Relaxed structures: WCrRu2N4

In WCrRu2N4, every W atom was replaced by V, Nb or Ta. Each began in the structure of WCrRu2N4, and the atoms and the lattice relaxed within its symmetry.

WCrRu2N4 (P3m1), spin-polarized, not the ground state, unstable to distortion according to a learned potential, relaxed in PBEsol (VASP):
{"group": "P3m1", "cell": {"a": 2.85, "c": 10.958}, "sites": [["Cr", "1a", 0, 0, 0.5108], ["N", "1b", "1/3", "2/3", 0.1417], ["N", "1b", "1/3", "2/3", 0.3781], ["N", "1c", "2/3", "1/3", 0.593], ["N", "1c", "2/3", "1/3", 0.8816], ["Ru", "1a", 0, 0, 0.7479], ["Ru", "1a", 0, 0, 0.9889], ["W", "1a", 0, 0, 0.2581]]}
